YAl2BN4 (P2/m)

YAl2BN4 was modelled from GaAl2BN4 (P2/m; itself made from AlN by substitution) by replacing Ga by Y.

How was it computed?
We optimised the atoms and lattice with plane-wave HSE06 in VASP, keeping the symmetry. We then ran RPA@r2SCAN (VASP) on the result. For comparison we relaxed it with r2SCAN (VASP).

Computing times, on virtual CPUs of a shared Intel Xeon server
Method | k-points | One run
HSE06 (VASP) | 3×6×3 | 6.5 min on 8 CPUs
r2SCAN (VASP) | 5×9×5 | 2.3 min on 1 CPU
SCAN (VASP) | 5×9×5 | 2.7 min on 1 CPU
MS0 (VASP) | 5×9×5 | 2.8 min on 1 CPU
RPA@r2SCAN (VASP) | n/a | 30 min on 16 CPUs
One run is the wall time to compute the 8-atom cell from scratch, at fixed geometry with those k-points, plus any analysis of its bands, orbitals and charges, which differs between methods. Semilocal runs correct the energies, forces and stresses of HSE06 (VASP) for a coarse k-mesh, and a single run's time leaves them out. The RPA's time for a cell covers about twenty starts of its program, on the primitive cell and several k-meshes, which count as one run.

A machine-learned potential finds that this structure, once disturbed, distorts and gains at least 488 meV per atom. The RPA's numerical error is about 5 meV per atom in a crystal with a clear gap and 15 in one without, or at times three times that, so it doesn't resolve smaller differences. The HSE06 k-mesh is coarse, which can put its gap about 0.05 eV off.

Where are the atoms?
The crystal is monoclinic (P2/m). Its primitive cell in extended XYZ format, in Å:
8
Lattice="5.2891 0 -0.2711 0 2.8307 0 -2.0025 0 5.2129" pbc="T T T"
B -1.001 0 2.606
N 2.252 0 4.104
N 1.035 0 0.838
N -0.434 1.415 3.621
N 3.72 1.415 1.321
Al 2.645 0 -0.136
Al 0 1.415 0
Y 1.643 1.415 2.471

What is known of its stability?
At 0 K, the machine-learned potential PET-OMat-S finds it unstable, with imaginary vibration at the zone centre (down to 625i cm⁻¹).

What does the calculation predict?
Property | Method and value
Band gap (eV) | HSE06 gives 1.37, r2SCAN gives 0.67
Formation energy (eV/atom) | HSE06 gives −0.579, r2SCAN gives −0.698, RPA@r2SCAN gives −0.623
Volume per atom (Å³) | HSE06 gives 9.56, r2SCAN gives 9.67
Harmonic-mean electron mass (m_e) | r2SCAN gives 0.437

In HSE06 the gap is indirect. LDA in the program GPAW disagrees on the band gap, giving 0.31 eV. Local-orbital WC in the program SIESTA disagrees on the band gap, giving 0.32 eV.